Relaxed structures: WMo3Se2Te6

In WMo3Se2Te6, one Mo atom in 6 (next to 6 Te) was replaced by Fe or Bi. All runs used one cell of 24 atoms, in which the atoms and the lattice relaxed.

Fe substituting for Mo (next to 6 Te) in WMo3Se2Te6 (Pmm2), 1 in 6, spin-polarized, relaxed in rev-vdW-DF2 (VASP):
{"group": "Amm2", "cell": {"a": 13.77, "b": 6.972, "c": 12.014}, "sites": [["Fe", "2a", 0, 0, 0.84], ["Mo", "2a", 0, 0, 0.3297], ["Mo", "2b", 0.5, 0, 0.1714], ["Mo", "2b", 0.5, 0, 0.6717], ["Mo", "4e", 0.5, 0.2498, 0.4099], ["Se", "4c", 0.3802, 0, 0.3331], ["Se", "4c", 0.3803, 0, 0.8334], ["Te", "4c", 0.1265, 0, 0.673], ["Te", "4c", 0.1369, 0, 0.168], ["Te", "8f", 0.1308, 0.2454, 0.9146], ["Te", "8f", 0.3689, 0.2493, 0.5817], ["W", "4d", 0, 0.2398, 0.0836]]}

Bi substituting for Mo (next to 6 Te) in WMo3Se2Te6 (Pmm2), 1 in 6, relaxed in rev-vdW-DF2 (VASP):
{"group": "Amm2", "cell": {"a": 14.51, "b": 7.031, "c": 12.006}, "sites": [["Bi", "2a", 0, 0, 0.8536], ["Mo", "2a", 0, 0, 0.3513], ["Mo", "2b", 0.5, 0, 0.1835], ["Mo", "2b", 0.5, 0, 0.6837], ["Mo", "4e", 0.5, 0.2497, 0.9238], ["Se", "4c", 0.387, 0, 0.8463], ["Se", "4c", 0.3878, 0, 0.346], ["Te", "4c", 0.1069, 0, 0.1485], ["Te", "4c", 0.1327, 0, 0.651], ["Te", "8f", 0.1592, 0.2165, 0.4098], ["Te", "8f", 0.375, 0.2495, 0.0955], ["W", "4d", 0, 0.2099, 0.5379]]}
